Relaxed structures: In2Ag4Cl5Br

Biaxial strain was applied to In2Ag4Cl5Br in the (10-10) plane. Positive strain is tensile. Indices refer to the conventional cell of the ordered crystal (P3m1). The atoms and the rest of the lattice relaxed, so that the only stress is the imposed one.

In2Ag4Cl5Br (P3m1), -1% biaxial strain in the (10-10) plane, relaxed in PBE (VASP):
{"group": "Cm", "cell": {"a": 7.674, "b": 4.327, "c": 23.302, "beta": 90.07}, "sites": [["Ag", "2a", 0.1682, 0.5, 0.1636], ["Ag", "2a", 0.1682, 0.5, 0.4486], ["Ag", "2a", 0.4978, 0.5, 0.5906], ["Ag", "2a", 0.4982, 0.5, 0.3064], ["Br", "2a", 0.4996, 0.5, 0.8357], ["Cl", "2a", 0.1682, 0.5, 0.0483], ["Cl", "2a", 0.1692, 0.5, 0.617], ["Cl", "2a", 0.1695, 0.5, 0.3327], ["Cl", "2a", 0.497, 0.5, 0.1905], ["Cl", "2a", 0.4971, 0.5, 0.4749], ["In", "2a", 0.1687, 0.5, 0.7595], ["In", "2a", 0.4983, 0.5, 0.9823]]}

In2Ag4Cl5Br (P3m1), +1% biaxial strain in the (10-10) plane, relaxed in PBE (VASP):
{"group": "Cm", "cell": {"a": 7.466, "b": 4.414, "c": 23.773, "beta": 90.07}, "sites": [["Ag", "2a", 0.3349, 0, 0.1625], ["Ag", "2a", 0.3349, 0, 0.4475], ["Ag", "2a", 0.4979, 0.5, 0.5896], ["Ag", "2a", 0.498, 0.5, 0.3053], ["Br", "2a", 0.4996, 0.5, 0.836], ["Cl", "2a", 0.3349, 0, 0.0487], ["Cl", "2a", 0.3361, 0, 0.6177], ["Cl", "2a", 0.3362, 0, 0.3331], ["Cl", "2a", 0.4968, 0.5, 0.1909], ["Cl", "2a", 0.4969, 0.5, 0.4753], ["In", "2a", 0.3356, 0, 0.7605], ["In", "2a", 0.4982, 0.5, 0.9828]]}

In2Ag4Cl5Br (P3m1), +2% biaxial strain in the (10-10) plane, relaxed in PBE (VASP):
{"group": "Cm", "cell": {"a": 7.363, "b": 4.458, "c": 24.008, "beta": 90.19}, "sites": [["Ag", "2a", 0.3358, 0, 0.1621], ["Ag", "2a", 0.3365, 0, 0.447], ["Ag", "2a", 0.4952, 0.5, 0.589], ["Ag", "2a", 0.496, 0.5, 0.3048], ["Br", "2a", 0.5, 0.5, 0.8362], ["Cl", "2a", 0.3366, 0, 0.049], ["Cl", "2a", 0.3388, 0, 0.6178], ["Cl", "2a", 0.3396, 0, 0.3332], ["Cl", "2a", 0.493, 0.5, 0.191], ["Cl", "2a", 0.4935, 0.5, 0.4754], ["In", "2a", 0.3385, 0, 0.7611], ["In", "2a", 0.4965, 0.5, 0.9833]]}

In2Ag4Cl5Br (P3m1), +2% biaxial strain in the (10-10) plane, other dimensions held, relaxed in PBE (VASP):
{"group": "Cm", "cell": {"a": 7.569, "b": 4.458, "c": 24.008, "beta": 90.0}, "sites": [["Ag", "2a", 0.3343, 0, 0.166], ["Ag", "2a", 0.3345, 0, 0.4472], ["Ag", "2a", 0.4979, 0.5, 0.5872], ["Ag", "2a", 0.4984, 0.5, 0.3069], ["Br", "2a", 0.0005, 0, 0.8348], ["Cl", "2a", 0.3345, 0, 0.0509], ["Cl", "2a", 0.3351, 0, 0.6131], ["Cl", "2a", 0.3357, 0, 0.3318], ["Cl", "2a", 0.497, 0.5, 0.1914], ["Cl", "2a", 0.4971, 0.5, 0.4721], ["In", "2a", 0.3361, 0, 0.7614], ["In", "2a", 0.499, 0.5, 0.9871]]}
